Relaxed structures: Ti3Ni

Films of Ti3Ni with (001) faces were cut to different thicknesses. Each has the bulk's composition, and bare surfaces. The in-plane lattice was held at the bulk's, and all atoms relaxed.

Ti3Ni (Cmcm), relaxed in r2SCAN:
{"group": "Cmcm", "cell": {"a": 6.505, "b": 9.27, "c": 4.047}, "sites": [["Ni", "4c", 0, 0.3264, 0.25], ["Ti", "4c", 0, 0.1049, 0.75], ["Ti", "8g", 0.2113, 0.384, 0.75]]}

Ti3Ni (Cmcm), relaxed in PBEsol:
{"group": "Cmcm", "cell": {"a": 6.359, "b": 9.144, "c": 4.079}, "sites": [["Ni", "4c", 0, 0.3299, 0.25], ["Ti", "4c", 0, 0.1049, 0.75], ["Ti", "8g", 0.2145, 0.3832, 0.75]]}

The (001) surface of Ti3Ni (Cmcm), 4.1 Å film, relaxed in r2SCAN:
8
Lattice="5.6621 0.0253 0 -1.9497 5.3159 0 0 0 15.0403" pbc="T T F"
Ti -0.096 2.097 6.569
Ti 1.713 4.7 6.569
Ti -1.182 4.782 6.575
Ni 2.812 2.006 6.803
Ni 0.9 3.335 8.238
Ti 1.999 0.641 8.471
Ti 4.894 0.559 8.465
Ti 3.808 3.244 8.471

The (001) surface of Ti3Ni (Cmcm), 4.1 Å film, relaxed in PBEsol:
8
Lattice="5.5687 0.0009 0 -1.94 5.2198 0 0 0 15.0403" pbc="T T F"
Ti -0.12 2.041 6.565
Ti 1.674 4.621 6.565
Ti -1.193 4.701 6.561
Ni 2.733 1.972 6.784
Ni 0.896 3.249 8.257
Ti 4.822 0.52 8.48
Ti 1.955 0.599 8.475
Ti 3.748 3.179 8.475

The (001) surface of Ti3Ni (Cmcm), 6.1 Å film, relaxed in r2SCAN:
12
Lattice="5.6621 0.0253 0 -1.9497 5.3159 0 0 0 17.0806" pbc="T T F"
Ti -1.073 4.707 6.515
Ti 0.048 2.09 6.561
Ti 1.77 4.568 6.561
Ni 2.897 1.947 6.708
Ti 4.968 0.508 8.54
Ti 2.007 0.737 8.54
Ti 3.721 3.203 8.54
Ni 0.804 3.402 8.54
Ni 2.897 1.947 10.373
Ti 0.048 2.09 10.52
Ti 1.77 4.568 10.52
Ti -1.073 4.707 10.566

The (001) surface of Ti3Ni (Cmcm), 6.1 Å film, relaxed in PBEsol:
12
Lattice="5.5687 0.0009 0 -1.94 5.2198 0 0 0 17.0806" pbc="T T F"
Ti 0.02 2.027 6.534
Ti 1.735 4.495 6.534
Ti -1.093 4.631 6.485
Ni 2.814 1.916 6.709
Ti 4.874 0.484 8.54
Ti 1.969 0.667 8.54
Ti 3.69 3.142 8.54
Ni 0.843 3.285 8.54
Ni 2.814 1.916 10.372
Ti 0.02 2.027 10.546
Ti 1.735 4.495 10.546
Ti -1.093 4.631 10.596

The (001) surface of Ti3Ni (Cmcm), 8.2 Å film, relaxed in r2SCAN:
16
Lattice="5.6621 0.0253 0 -1.9497 5.3159 0 0 0 19.1209" pbc="T T F"
Ti -1.203 4.797 6.513
Ti -0.069 2.213 6.578
Ti 1.614 4.635 6.578
Ni 2.784 2.026 6.674
Ti 4.85 0.59 8.454
Ti 1.899 0.849 8.511
Ti 3.579 3.266 8.511
Ni 0.603 3.542 8.481
Ni 3.11 1.799 10.639
Ti 0.134 2.075 10.61
Ti 1.814 4.493 10.61
Ti -1.137 4.751 10.667
Ni 0.929 3.315 12.447
Ti 2.098 0.706 12.543
Ti 3.782 3.129 12.543
Ti 4.916 0.544 12.608

The (001) surface of Ti3Ni (Cmcm), 8.2 Å film, relaxed in PBEsol:
16
Lattice="5.5687 0.0009 0 -1.94 5.2198 0 0 0 19.1209" pbc="T T F"
Ti -0.154 2.169 6.542
Ti 1.542 4.609 6.542
Ti -1.257 4.745 6.495
Ni 2.643 2.035 6.674
Ti 4.725 0.588 8.437
Ti 1.831 0.802 8.506
Ti 3.515 3.225 8.506
Ni 0.617 3.443 8.462
Ti 0.114 1.996 10.615
Ti 1.798 4.419 10.615
Ni 3.012 1.778 10.659
Ti -1.096 4.633 10.684
Ni 0.986 3.186 12.447
Ti 4.886 0.475 12.626
Ti 2.086 0.612 12.579
Ti 3.782 3.052 12.579
